Relaxed structures: NbW3Se8

In NbW3Se8, every Se atom was replaced by S or Te. Each began in the structure of NbW3Se8, and the atoms and the lattice relaxed within its symmetry.

NbW3Se8 (Pmm2), relaxed in rev-vdW-DF2 (VASP):
{"group": "Pmm2", "cell": {"a": 3.341, "b": 12.944, "c": 5.786}, "sites": [["Nb", "1d", 0.5, 0.5, 0.8245], ["Se", "2g", 0, 0.1292, 0.3333], ["Se", "2g", 0, 0.3664, 0.6637], ["Se", "2h", 0.5, 0.1291, 0.8334], ["Se", "2h", 0.5, 0.3717, 0.1697], ["W", "1a", 0, 0, 0.6666], ["W", "1b", 0, 0.5, 0.3418], ["W", "1c", 0.5, 0, 0.1668]]}

NbW3S8 (Pmm2), relaxed in rev-vdW-DF2 (VASP):
{"group": "Pmm2", "cell": {"a": 3.21, "b": 12.225, "c": 5.565}, "sites": [["Nb", "1d", 0.5, 0.5, 0.8291], ["S", "2g", 0, 0.1277, 0.3333], ["S", "2g", 0, 0.3695, 0.6624], ["S", "2h", 0.5, 0.1277, 0.8333], ["S", "2h", 0.5, 0.3723, 0.1713], ["W", "1a", 0, 0, 0.6666], ["W", "1b", 0, 0.5, 0.3371], ["W", "1c", 0.5, 0, 0.1666]]}

NbW3S8 (Pmm2), held on the lattice of NbW3Se8, relaxed in rev-vdW-DF2 (VASP):
{"group": "Pmm2", "cell": {"a": 3.341, "b": 12.945, "c": 5.786}, "sites": [["Nb", "1d", 0.5, 0.5, 0.8292], ["S", "2g", 0, 0.1177, 0.3332], ["S", "2g", 0, 0.3802, 0.6611], ["S", "2h", 0.5, 0.1177, 0.8331], ["S", "2h", 0.5, 0.3826, 0.1729], ["W", "1a", 0, 0, 0.6665], ["W", "1b", 0, 0.5, 0.3372], ["W", "1c", 0.5, 0, 0.1665]]}
